Relaxed structures: Ta

In pure Ta, one Ta atom in 32 was replaced by Sc or Mo. All runs used one cell of 32 atoms, in which the atoms and the lattice relaxed.

Sc substituting for Ta in Ta (Im-3m), 1 in 32, relaxed in PBEsol (VASP):
{"group": "Fm-3m", "cell": {"a": 13.148}, "sites": [["Sc", "4a", 0, 0, 0], ["Ta", "4b", 0, 0, 0.5], ["Ta", "8c", 0.25, 0.25, 0.25], ["Ta", "24d", 0, 0.25, 0.25], ["Ta", "24e", 0, 0, 0.2497], ["Ta", "32f", 0.1248, 0.1248, 0.3752], ["Ta", "32f", 0.1274, 0.1274, 0.1274]]}

Mo substituting for Ta in Ta (Im-3m), 1 in 32, relaxed in PBEsol (VASP):
{"group": "Fm-3m", "cell": {"a": 13.107}, "sites": [["Mo", "4a", 0, 0, 0], ["Ta", "4b", 0, 0, 0.5], ["Ta", "8c", 0.25, 0.25, 0.25], ["Ta", "24d", 0, 0.25, 0.25], ["Ta", "24e", 0, 0, 0.2526], ["Ta", "32f", 0.1228, 0.1228, 0.1228], ["Ta", "32f", 0.1256, 0.1256, 0.3744]]}
